Relaxed structures: Ge3Si5

In Ge3Si5, a fraction x of the Si atoms was replaced by Sn. Every composition used one cell of 8 atoms with 5 of these sites, and the atoms and the lattice relaxed.

Ge3Si5 (Cm), relaxed in PBE:
{"group": "Cm", "cell": {"a": 9.614, "b": 3.931, "c": 9.667, "beta": 90.01}, "sites": [["Ge", "2a", 0.1823, 0.5, 0.4919], ["Ge", "2a", 0.4985, 0.5, 0.828], ["Ge", "2a", 0.499, 0, 0.6764], ["Si", "2a", 0.1789, 0, 0.008], ["Si", "2a", 0.3181, 0.5, 0.0081], ["Si", "2a", 0.3256, 0, 0.4921], ["Si", "2a", 0.4986, 0.5, 0.179], ["Si", "2a", 0.499, 0, 0.3165]]}

Ge3Sn4Si (Cm), relaxed in PBE:
{"group": "Cm", "cell": {"a": 10.965, "b": 4.361, "c": 10.446, "beta": 90.09}, "sites": [["Ge", "2a", 0.0004, 0.5, 0.6805], ["Ge", "2a", 0.0054, 0, 0.8093], ["Ge", "2a", 0.1664, 0.5, 0.5117], ["Si", "2a", 0.0059, 0, 0.1759], ["Sn", "2a", 0.0004, 0.5, 0.3177], ["Sn", "2a", 0.1756, 0, 0.997], ["Sn", "2a", 0.3099, 0, 0.5111], ["Sn", "2a", 0.3361, 0.5, 0.9969]]}

Ge3Sn5 (Cm), relaxed in PBE:
{"group": "Cm", "cell": {"a": 11.055, "b": 4.48, "c": 10.832, "beta": 90.1}, "sites": [["Ge", "2a", 0.0006, 0.5, 0.6832], ["Ge", "2a", 0.0053, 0, 0.8029], ["Ge", "2a", 0.1675, 0.5, 0.5216], ["Sn", "2a", 0.0067, 0, 0.1763], ["Sn", "2a", 0.1795, 0, 0.9781], ["Sn", "2a", 0.3082, 0, 0.522], ["Sn", "2a", 0.3328, 0.5, 0.979], ["Sn", "2a", 0.4995, 0, 0.337]]}
